Relaxed structures: TiW

In TiW, every Ti atom was replaced by Hf or Ta. Each began in the structure of TiW, and the atoms and the lattice relaxed within its symmetry.

TiW (P21/m), relaxed in LAK (VASP):
{"group": "P2_1/m", "cell": {"a": 2.806, "b": 4.527, "c": 5.386, "beta": 100.5}, "sites": [["Ti", "2e", 0.1454, 0.25, 0.3757], ["W", "2e", 0.3955, 0.75, 0.1182]]}

TiW (P21/m), relaxed in TM (VASP):
{"group": "P2_1/m", "cell": {"a": 2.759, "b": 4.484, "c": 5.276, "beta": 100.76}, "sites": [["Ti", "2e", 0.1437, 0.25, 0.3753], ["W", "2e", 0.3915, 0.75, 0.1193]]}

TiW (P21/m), relaxed in HSE06 (our DFT code):
{"group": "P2_1/m", "cell": {"a": 2.775, "b": 4.455, "c": 5.298, "beta": 100.98}, "sites": [["Ti", "2e", 0.1526, 0.25, 0.3755], ["W", "2e", 0.3959, 0.75, 0.118]]}

HfW (P21/m), relaxed in r2SCAN (our DFT code):
{"group": "P2_1/m", "cell": {"a": 2.959, "b": 4.578, "c": 5.559, "beta": 101.86}, "sites": [["Hf", "2e", 0.1551, 0.25, 0.367], ["W", "2e", 0.4027, 0.75, 0.1099]]}

HfW (P21/m), relaxed in PBEsol (our DFT code):
{"group": "P2_1/m", "cell": {"a": 2.914, "b": 4.565, "c": 5.516, "beta": 101.83}, "sites": [["Hf", "2e", 0.1541, 0.25, 0.3682], ["W", "2e", 0.3997, 0.75, 0.1108]]}

HfW (P21/m), relaxed in LDA (VASP):
{"group": "P2_1/m", "cell": {"a": 2.889, "b": 4.523, "c": 5.463, "beta": 101.78}, "sites": [["Hf", "2e", 0.1528, 0.25, 0.3691], ["W", "2e", 0.3974, 0.75, 0.1107]]}

HfW (P21/m), relaxed in LAK (VASP):
{"group": "P2_1/m", "cell": {"a": 3.008, "b": 4.634, "c": 5.637, "beta": 101.61}, "sites": [["Hf", "2e", 0.1566, 0.25, 0.3663], ["W", "2e", 0.4066, 0.75, 0.1097]]}

HfW (P21/m), relaxed in TM (VASP):
{"group": "P2_1/m", "cell": {"a": 2.923, "b": 4.587, "c": 5.535, "beta": 101.72}, "sites": [["Hf", "2e", 0.1537, 0.25, 0.3679], ["W", "2e", 0.4009, 0.75, 0.1114]]}

HfW (P21/m), relaxed in HSE06 (our DFT code):
{"group": "P2_1/m", "cell": {"a": 2.995, "b": 4.547, "c": 5.577, "beta": 102.0}, "sites": [["Hf", "2e", 0.1583, 0.25, 0.3656], ["W", "2e", 0.4038, 0.75, 0.1073]]}

TaW (P21/m), relaxed in r2SCAN (our DFT code):
{"group": "P2_1/m", "cell": {"a": 2.825, "b": 4.546, "c": 5.327, "beta": 100.67}, "sites": [["Ta", "2e", 0.1327, 0.25, 0.3729], ["W", "2e", 0.3808, 0.75, 0.1222]]}

TaW (P21/m), relaxed in LDA (VASP):
{"group": "P2_1/m", "cell": {"a": 2.779, "b": 4.493, "c": 5.279, "beta": 100.52}, "sites": [["Ta", "2e", 0.1298, 0.25, 0.3728], ["W", "2e", 0.3783, 0.75, 0.122]]}

TaW (P21/m), relaxed in LAK (VASP):
{"group": "P2_1/m", "cell": {"a": 2.868, "b": 4.63, "c": 5.385, "beta": 101.0}, "sites": [["Ta", "2e", 0.1362, 0.25, 0.3732], ["W", "2e", 0.3846, 0.75, 0.1226]]}

TaW (P21/m), relaxed in TM (VASP):
{"group": "P2_1/m", "cell": {"a": 2.809, "b": 4.545, "c": 5.332, "beta": 100.48}, "sites": [["Ta", "2e", 0.1317, 0.25, 0.3729], ["W", "2e", 0.3802, 0.75, 0.1223]]}

TaW (P21/m), relaxed in HSE06 (our DFT code):
{"group": "P2_1/m", "cell": {"a": 2.834, "b": 4.548, "c": 5.299, "beta": 100.95}, "sites": [["Ta", "2e", 0.1344, 0.25, 0.3734], ["W", "2e", 0.3819, 0.75, 0.1223]]}

HfW (P21/m), held on the lattice of TiW, relaxed in r2SCAN (our DFT code):
{"group": "P2_1/m", "cell": {"a": 2.767, "b": 4.486, "c": 5.283, "beta": 100.79}, "sites": [["Hf", "2e", 0.1458, 0.25, 0.3737], ["W", "2e", 0.391, 0.75, 0.1135]]}

HfW (P21/m), held on the lattice of TiW, relaxed in PBEsol (our DFT code):
{"group": "P2_1/m", "cell": {"a": 2.741, "b": 4.47, "c": 5.23, "beta": 100.88}, "sites": [["Hf", "2e", 0.1444, 0.25, 0.3746], ["W", "2e", 0.3871, 0.75, 0.1138]]}

HfW (P21/m), held on the lattice of TiW, relaxed in LDA (VASP):
{"group": "P2_1/m", "cell": {"a": 2.719, "b": 4.442, "c": 5.174, "beta": 101.0}, "sites": [["Hf", "2e", 0.1418, 0.25, 0.3759], ["W", "2e", 0.3844, 0.75, 0.1134]]}

HfW (P21/m), held on the lattice of TiW, relaxed in LAK (VASP):
{"group": "P2_1/m", "cell": {"a": 2.806, "b": 4.527, "c": 5.386, "beta": 100.48}, "sites": [["Hf", "2e", 0.1489, 0.25, 0.3728], ["W", "2e", 0.3964, 0.75, 0.1135]]}

HfW (P21/m), held on the lattice of TiW, relaxed in TM (VASP):
{"group": "P2_1/m", "cell": {"a": 2.759, "b": 4.483, "c": 5.277, "beta": 100.73}, "sites": [["Hf", "2e", 0.1447, 0.25, 0.3738], ["W", "2e", 0.3893, 0.75, 0.1142]]}

HfW (P21/m), held on the lattice of TiW, relaxed in HSE06 (our DFT code):
{"group": "P2_1/m", "cell": {"a": 2.776, "b": 4.454, "c": 5.297, "beta": 100.95}, "sites": [["Hf", "2e", 0.1493, 0.25, 0.3734], ["W", "2e", 0.3933, 0.75, 0.1122]]}
